Relaxed structures: SiO2

In SiO2, a fraction x of the Si atoms was replaced by Ge. Every composition used one cell of 12 atoms with 4 of these sites, and the atoms and the lattice relaxed.

Si3GeO8 (P3m1), unstable to distortion according to a learned potential, relaxed in PBEsol (GPAW):
{"group": "P3m1", "cell": {"a": 5.373, "c": 8.802}, "sites": [["Ge", "1a", 0, 0, 0.935], ["O", "1a", 0, 0, 0.7383], ["O", "1c", "2/3", "1/3", 0.2543], ["O", "3d", 0.3334, 0.1667, 0.4963], ["O", "3d", 0.3434, 0.1717, 0.0069], ["Si", "1a", 0, 0, 0.5542], ["Si", "1c", "2/3", "1/3", 0.0705], ["Si", "1c", "2/3", "1/3", 0.4381]]}

SiGe3O8 (P3m1), unstable to distortion according to a learned potential, relaxed in PBEsol (GPAW):
{"group": "P3m1", "cell": {"a": 5.565, "c": 9.114}, "sites": [["Ge", "1a", 0, 0, 0.9293], ["Ge", "1c", "2/3", "1/3", 0.0656], ["Ge", "1c", "2/3", "1/3", 0.4463], ["O", "1a", 0, 0, 0.7392], ["O", "1c", "2/3", "1/3", 0.2557], ["O", "3d", 0.3212, 0.1606, 0.5046], ["O", "3d", 0.3341, 0.1671, 0.9962], ["Si", "1a", 0, 0, 0.5614]]}

GeO2 (P63/mmc), unstable to distortion according to a learned potential, relaxed in PBEsol (GPAW):
{"group": "P6_3/mmc", "cell": {"a": 5.668, "c": 9.255}, "sites": [["Ge", "4f", "1/3", "2/3", 0.0625], ["O", "2c", "1/3", "2/3", 0.25], ["O", "6g", 0, 0.5, 0]]}
